Relaxed structures: Ca2InSbO6

In Ca2InSbO6, every In atom was replaced by Al, Ga or Bi. Each began in the structure of Ca2InSbO6, and the atoms and the lattice relaxed within its symmetry.

Ca2InSbO6 (C2/m), relaxed in HSE06 (our DFT code):
{"group": "C2/m", "cell": {"a": 9.682, "b": 5.65, "c": 5.607, "beta": 124.72}, "sites": [["Ca", "4i", 0.2484, 0, 0.7251], ["In", "2a", 0, 0, 0], ["O", "4i", 0.2359, 0.5, 0.8476], ["O", "8j", 0.0632, 0.2574, 0.3254], ["Sb", "2d", 0, 0.5, 0.5]]}

Ca2InSbO6 (C2/m), relaxed in LDA (CP2K):
{"group": "C2/m", "cell": {"a": 9.657, "b": 5.614, "c": 5.604, "beta": 124.64}, "sites": [["Ca", "4i", 0.2489, 0, 0.7242], ["In", "2a", 0, 0, 0], ["O", "4i", 0.2379, 0.5, 0.8555], ["O", "8j", 0.0685, 0.2551, 0.3291], ["Sb", "2d", 0, 0.5, 0.5]]}

Ca2AlSbO6 (C2/m), relaxed in PBEsol (our DFT code):
{"group": "C2/m", "cell": {"a": 9.292, "b": 5.39, "c": 5.41, "beta": 125.28}, "sites": [["Al", "2a", 0, 0, 0], ["Ca", "4i", 0.2488, 0.5, 0.2358], ["O", "4i", 0.2456, 0, 0.3324], ["O", "8j", 0.0478, 0.2456, 0.8027], ["Sb", "2d", 0, 0.5, 0.5]]}

Ca2AlSbO6 (C2/m), relaxed in r2SCAN (our DFT code):
{"group": "C2/m", "cell": {"a": 9.294, "b": 5.389, "c": 5.409, "beta": 125.34}, "sites": [["Al", "2a", 0, 0, 0], ["Ca", "4i", 0.2491, 0.5, 0.238], ["O", "4i", 0.2461, 0, 0.3279], ["O", "8j", 0.0445, 0.246, 0.7988], ["Sb", "2d", 0, 0.5, 0.5]]}

Ca2GaSbO6 (C2/m), unstable to distortion according to a learned potential, relaxed in PBEsol (our DFT code):
{"group": "C2/m", "cell": {"a": 9.433, "b": 5.463, "c": 5.478, "beta": 125.28}, "sites": [["Ca", "4i", 0.2492, 0.5, 0.2323], ["Ga", "2a", 0, 0, 0], ["O", "4i", 0.2494, 0.5, 0.6523], ["O", "8j", 0.0546, 0.2489, 0.8047], ["Sb", "2d", 0, 0.5, 0.5]]}

Ca2GaSbO6 (C2/m), unstable to distortion according to a learned potential, relaxed in r2SCAN (our DFT code):
{"group": "C2/m", "cell": {"a": 9.428, "b": 5.462, "c": 5.478, "beta": 125.35}, "sites": [["Ca", "4i", 0.2494, 0.5, 0.2347], ["Ga", "2a", 0, 0, 0], ["O", "4i", 0.2491, 0.5, 0.6568], ["O", "8j", 0.0512, 0.2494, 0.8008], ["Sb", "2d", 0, 0.5, 0.5]]}

Ca2BiSbO6 (C2/m), unstable to distortion according to a learned potential, relaxed in HSE06 (our DFT code):
{"group": "C2/m", "cell": {"a": 9.908, "b": 5.853, "c": 5.757, "beta": 123.64}, "sites": [["Bi", "2a", 0, 0, 0], ["Ca", "4i", 0.247, 0, 0.7144], ["O", "4i", 0.2221, 0.5, 0.8547], ["O", "8j", 0.0749, 0.264, 0.3491], ["Sb", "2d", 0, 0.5, 0.5]]}

Ca2BiSbO6 (C2/m), unstable to distortion according to a learned potential, relaxed in r2SCAN (our DFT code):
{"group": "C2/m", "cell": {"a": 9.909, "b": 5.846, "c": 5.775, "beta": 123.55}, "sites": [["Bi", "2a", 0, 0, 0], ["Ca", "4i", 0.2464, 0, 0.7146], ["O", "4i", 0.2219, 0.5, 0.8554], ["O", "8j", 0.0759, 0.2634, 0.3503], ["Sb", "2d", 0, 0.5, 0.5]]}

Ca2BiSbO6 (C2/m), unstable to distortion according to a learned potential, relaxed in LDA (CP2K):
{"group": "C2/m", "cell": {"a": 9.868, "b": 5.807, "c": 5.748, "beta": 123.38}, "sites": [["Bi", "2a", 0, 0, 0], ["Ca", "4i", 0.2469, 0, 0.7133], ["O", "4i", 0.223, 0.5, 0.8619], ["O", "8j", 0.0805, 0.2616, 0.3534], ["Sb", "2d", 0, 0.5, 0.5]]}

Ca2BiSbO6 (C2/m), held on the lattice of Ca2InSbO6, relaxed in HSE06 (our DFT code):
{"group": "C2/m", "cell": {"a": 9.682, "b": 5.65, "c": 5.607, "beta": 124.72}, "sites": [["Bi", "2a", 0, 0, 0], ["Ca", "4i", 0.249, 0, 0.7194], ["O", "4i", 0.2256, 0.5, 0.863], ["O", "8j", 0.0768, 0.2629, 0.3512], ["Sb", "2d", 0, 0.5, 0.5]]}

Ca2BiSbO6 (C2/m), held on the lattice of Ca2InSbO6, relaxed in PBEsol (our DFT code):
{"group": "C2/m", "cell": {"a": 9.688, "b": 5.647, "c": 5.615, "beta": 124.67}, "sites": [["Bi", "2a", 0, 0, 0], ["Ca", "4i", 0.2491, 0, 0.7186], ["O", "4i", 0.2263, 0.5, 0.8667], ["O", "8j", 0.0793, 0.2619, 0.3532], ["Sb", "2d", 0, 0.5, 0.5]]}

Ca2BiSbO6 (C2/m), held on the lattice of Ca2InSbO6, relaxed in r2SCAN (our DFT code):
{"group": "C2/m", "cell": {"a": 9.688, "b": 5.649, "c": 5.622, "beta": 124.76}, "sites": [["Bi", "2a", 0, 0, 0], ["Ca", "4i", 0.249, 0, 0.7198], ["O", "4i", 0.2257, 0.5, 0.8637], ["O", "8j", 0.0775, 0.2626, 0.3521], ["Sb", "2d", 0, 0.5, 0.5]]}
